TaW2N3 (P-62c)

TaW2N3 was modelled from WN (P-6m2) by replacing 33.3% of the W by Ta in an ordered pattern.

GPAW relaxed the cell in PBE, with GPAW's PBE PAW data sets, plane waves to 850 eV, Gaussian smearing of 0.1 eV. A copy was also relaxed with the machine-learned potential MACE-MPA-0 and PBEsol (VASP).

Computing times, on virtual CPUs of a shared server
Method | k-points | One run
PBE (GPAW) | 7×7×5 | 7.7 min on 8 CPUs
PBEsol (VASP) | 7×7×5 | not given
r2SCAN (VASP) | 7×7×5 | not given
MACE-MPA-0 | n/a | under 1 s on 1 CPU
One run is the wall time to compute the 12-atom cell from scratch, at fixed geometry with those k-points, plus any analysis of its bands, orbitals and charges, which differs between methods.

The density of states is a broadened average over interpolated bands, and can be 20% or more from the value at the Fermi level itself.

Hexagonal, P-62c (No. 190), with a = 5.023 Å, c = 5.773 Å
N 6g (0, 0.6672, 0)
Ta 2c (1/3, 2/3, 1/4)
W 2d (2/3, 1/3, 1/4), 2b (0, 0, 1/4)

At 0 K, MACE-MPA-0 finds no imaginary vibration in a supercell of 48 atoms.

Property | Method and value
Formation energy (eV/atom) | PBE gives −0.440, MACE-MPA-0 gives −0.520, PBEsol gives −0.668
Volume per atom (Å³) | PBE gives 10.51, MACE-MPA-0 gives 10.15, PBEsol gives 10.23
Bulk modulus (GPa) | MACE-MPA-0 gives 440
Density of states within 0.4 eV of E_F (states/eV per atom) | PBE gives 0.46, PBEsol gives 0.43

It has no band gap in PBE, and the states at the Fermi level are mainly W d.